Relaxed structures: In3Ga21Te11BrS12

A second Br atom was put on Te sites at different distances from the first, in Br-doped InGa7Te4S4. All runs used one cell of 48 atoms, in which the atoms and the lattice relaxed.

In3Ga21Te11BrS12 (P31m), relaxed in rVV10:
{"group": "P31m", "cell": {"a": 6.836, "c": 32.66}, "sites": [["Br", "1a", 0, 0, 0.2999], ["Ga", "1a", 0, 0, 0.0887], ["Ga", "1a", 0, 0, 0.1652], ["Ga", "1a", 0, 0, 0.5827], ["Ga", "1a", 0, 0, 0.6587], ["Ga", "2b", "1/3", "2/3", 0.0886], ["Ga", "2b", "1/3", "2/3", 0.1651], ["Ga", "2b", "1/3", "2/3", 0.5827], ["Ga", "2b", "1/3", "2/3", 0.6587], ["Ga", "3c", 0, 0.3333, 0.8291], ["Ga", "3c", 0, 0.3366, 0.4129], ["Ga", "3c", 0, 0.3541, 0.3365], ["In", "3c", 0, 0.3333, 0.9105], ["S", "1a", 0, 0, 0.7994], ["S", "2b", "1/3", "2/3", 0.7994], ["S", "3c", 0, 0.3328, 0.1945], ["S", "3c", 0, 0.3333, 0.5531], ["S", "3c", 0, 0.3339, 0.0599], ["Te", "1a", 0, 0, 0.4532], ["Te", "1a", 0, 0, 0.9607], ["Te", "2b", "1/3", "2/3", 0.2897], ["Te", "2b", "1/3", "2/3", 0.4555], ["Te", "2b", "1/3", "2/3", 0.9607], ["Te", "3c", 0, 0.3334, 0.7004]]}

In3Ga21Te10Br2S12 (P3), close pair, relaxed in rVV10:
{"group": "P3", "cell": {"a": 6.792, "c": 33.01}, "sites": [["Br", "1b", "1/3", "2/3", 0.2745], ["Br", "1c", "2/3", "1/3", 0.3066], ["Ga", "1a", 0, 0, 0.0869], ["Ga", "1a", 0, 0, 0.1623], ["Ga", "1a", 0, 0, 0.5845], ["Ga", "1a", 0, 0, 0.6596], ["Ga", "1b", "1/3", "2/3", 0.0873], ["Ga", "1b", "1/3", "2/3", 0.1631], ["Ga", "1b", "1/3", "2/3", 0.5843], ["Ga", "1b", "1/3", "2/3", 0.6595], ["Ga", "1c", "2/3", "1/3", 0.0869], ["Ga", "1c", "2/3", "1/3", 0.1623], ["Ga", "1c", "2/3", "1/3", 0.5845], ["Ga", "1c", "2/3", "1/3", 0.6596], ["Ga", "3d", 0.0026, 0.3395, 0.4149], ["Ga", "3d", 0.0626, 0.3714, 0.3378], ["Ga", "3d", 0.3334, 0.0001, 0.8296], ["In", "3d", 0.3334, 0.0001, 0.9101], ["S", "1a", 0, 0, 0.7998], ["S", "1b", "1/3", "2/3", 0.7999], ["S", "1c", "2/3", "1/3", 0.7998], ["S", "3d", 0.0009, 0.3341, 0.0577], ["S", "3d", 0.3332, 0.0005, 0.5549], ["S", "3d", 0.3336, 0.003, 0.1914], ["Te", "1a", 0, 0, 0.2948], ["Te", "1a", 0, 0, 0.4555], ["Te", "1a", 0, 0, 0.9602], ["Te", "1b", "1/3", "2/3", 0.4583], ["Te", "1b", "1/3", "2/3", 0.9601], ["Te", "1c", "2/3", "1/3", 0.4567], ["Te", "1c", "2/3", "1/3", 0.9602], ["Te", "3d", 0.0001, 0.3335, 0.7013]]}

In3Ga21Te10Br2S12 (P31m), middle pair, relaxed in rVV10:
{"group": "P31m", "cell": {"a": 6.802, "c": 33.114}, "sites": [["Br", "1a", 0, 0, 0.3024], ["Br", "1a", 0, 0, 0.4407], ["Ga", "1a", 0, 0, 0.087], ["Ga", "1a", 0, 0, 0.1625], ["Ga", "1a", 0, 0, 0.5859], ["Ga", "1a", 0, 0, 0.6608], ["Ga", "2b", "1/3", "2/3", 0.087], ["Ga", "2b", "1/3", "2/3", 0.1623], ["Ga", "2b", "1/3", "2/3", 0.5861], ["Ga", "2b", "1/3", "2/3", 0.661], ["Ga", "3c", 0, 0.3333, 0.8299], ["Ga", "3c", 0, 0.3643, 0.3343], ["Ga", "3c", 0, 0.3732, 0.4134], ["In", "3c", 0, 0.3332, 0.9102], ["S", "1a", 0, 0, 0.8003], ["S", "2b", "1/3", "2/3", 0.8004], ["S", "3c", 0, 0.3327, 0.5564], ["S", "3c", 0, 0.3327, 0.1916], ["S", "3c", 0, 0.3344, 0.0582], ["Te", "1a", 0, 0, 0.9601], ["Te", "2b", "1/3", "2/3", 0.2855], ["Te", "2b", "1/3", "2/3", 0.4633], ["Te", "2b", "1/3", "2/3", 0.96], ["Te", "3c", 0, 0.3334, 0.7024]]}

In3Ga21Te10Br2S12 (P3), far pair, relaxed in rVV10:
{"group": "P3", "cell": {"a": 6.799, "c": 32.847}, "sites": [["Br", "1b", "1/3", "2/3", 0.4569], ["Br", "1c", "2/3", "1/3", 0.2901], ["Ga", "1a", 0, 0, 0.0885], ["Ga", "1a", 0, 0, 0.1644], ["Ga", "1a", 0, 0, 0.5837], ["Ga", "1a", 0, 0, 0.6591], ["Ga", "1b", "1/3", "2/3", 0.0886], ["Ga", "1b", "1/3", "2/3", 0.1646], ["Ga", "1b", "1/3", "2/3", 0.5835], ["Ga", "1b", "1/3", "2/3", 0.659], ["Ga", "1c", "2/3", "1/3", 0.0886], ["Ga", "1c", "2/3", "1/3", 0.1646], ["Ga", "1c", "2/3", "1/3", 0.5835], ["Ga", "1c", "2/3", "1/3", 0.659], ["Ga", "3d", 0, 0.3333, 0.8294], ["Ga", "3d", 0.0002, 0.3284, 0.3351], ["Ga", "3d", 0.3289, 0.003, 0.4131], ["In", "3d", 0.0001, 0.3333, 0.9103], ["S", "1a", 0, 0, 0.7996], ["S", "1b", "1/3", "2/3", 0.7996], ["S", "1c", "2/3", "1/3", 0.7996], ["S", "3d", 0.0001, 0.3332, 0.0595], ["S", "3d", 0.0005, 0.3336, 0.5537], ["S", "3d", 0.3336, 0.0005, 0.1939], ["Te", "1a", 0, 0, 0.2888], ["Te", "1a", 0, 0, 0.4595], ["Te", "1a", 0, 0, 0.9606], ["Te", "1b", "1/3", "2/3", 0.292], ["Te", "1b", "1/3", "2/3", 0.9607], ["Te", "1c", "2/3", "1/3", 0.4567], ["Te", "1c", "2/3", "1/3", 0.9606], ["Te", "3d", 0.0001, 0.3335, 0.7009]]}

InGa7Te4S4 (P31m), relaxed in rVV10:
{"group": "P31m", "cell": {"a": 6.843, "c": 32.663}, "sites": [["Ga", "1a", 0, 0, 0.089], ["Ga", "1a", 0, 0, 0.1654], ["Ga", "1a", 0, 0, 0.5827], ["Ga", "1a", 0, 0, 0.6586], ["Ga", "2b", "1/3", "2/3", 0.089], ["Ga", "2b", "1/3", "2/3", 0.1654], ["Ga", "2b", "1/3", "2/3", 0.5827], ["Ga", "2b", "1/3", "2/3", 0.6586], ["Ga", "3c", 0, 0.3332, 0.336], ["Ga", "3c", 0, 0.3332, 0.4114], ["Ga", "3c", 0, "1/3", 0.8294], ["In", "3c", 0, "1/3", 0.9108], ["S", "1a", 0, 0, 0.8], ["S", "2b", "1/3", "2/3", 0.8], ["S", "3c", 0, 0.3333, 0.1941], ["S", "3c", 0, "1/3", 0.5536], ["S", "3c", 0, 0.3333, 0.0599], ["Te", "1a", 0, 0, 0.2939], ["Te", "1a", 0, 0, 0.4534], ["Te", "1a", 0, 0, 0.9613], ["Te", "2b", "1/3", "2/3", 0.2939], ["Te", "2b", "1/3", "2/3", 0.4533], ["Te", "2b", "1/3", "2/3", 0.9613], ["Te", "3c", 0, 0.3333, 0.7004]]}
